Computed properties of MgCdZn4Se6 (Cm)

This crystal was derived from MgZn2S3 (Cmc21) by replacing 50% of the Mg by Cd in an ordered pattern, then replacing S by Se.

How was it computed?
VASP relaxed the cell in HSE06, with PBE PAW potentials (Mg, Zn, Se, Cd), a 520 eV cutoff, Gaussian smearing of 0.02 eV, 25% exact exchange screened at 0.2 1/Å, and energies, forces and stresses corrected to twice the k-points along each axis by r2SCAN's change. A copy was also relaxed with r2SCAN (VASP) and the machine-learned potential MACE-MPA-0.

Computing times, on virtual CPUs of a shared Intel Xeon server
Method | k-points | One run
HSE06 (VASP) | 3×3×3 | 12 min on 16 CPUs
r2SCAN (VASP) | 5×5×4 | 4.6 min on 8 CPUs
mBJ (VASP) | 5×5×4 | 5.9 min on 2 CPUs
MACE-MPA-0 | n/a | under 1 s on 1 CPU
One run is the wall time to compute the 12-atom cell from scratch, at fixed geometry with those k-points, plus any analysis of its bands, orbitals and charges, which differs between methods. Semilocal runs correct the energies, forces and stresses of HSE06 (VASP) for a coarse k-mesh, and a single run's time leaves them out.

The HSE06 k-mesh is coarse, which can put its gap about 0.05 eV off.

Where are the atoms?
The crystal is monoclinic (Cm). Its primitive cell in POSCAR format:
MgCdZn4Se6
1.0
6.1732 -3.5625 -0.001
6.1732 3.5625 0.001
0 0.0019 6.7132
Cd Mg Se Zn
1 1 6 4
Direct
0.8305 0.1695 0.9988
0.1717 0.8283 0.5006
0.823 0.177 0.6029
0.186 0.814 0.1173
0.8337 0.5185 0.1306
0.1661 0.4899 0.6293
0.4815 0.1663 0.1306
0.5101 0.8339 0.6293
0.833 0.5058 0.4998
0.1667 0.4965 0.9982
0.4942 0.167 0.4998
0.5035 0.8333 0.9982

What does the calculation predict?
Method | Band gap (eV) | Formation energy (eV/atom) | Volume per atom (Å³) | Bulk modulus (GPa)
HSE06 | 2.39 | −0.935 | 24.61 | n/a
r2SCAN | 1.93 | −0.927 | 24.29 | n/a
MACE-MPA-0 | n/a | −0.793 | 25.32 | 51

In HSE06 the gap is direct; the valence edge is mainly Se p; the conduction edge is mainly Se s and Zn s. PBEsol in the program VASP disagrees on the band gap, giving 1.30 eV.

What is known of its stability?
At 0 K, MACE-MPA-0 finds no imaginary vibration in a supercell of 24 atoms.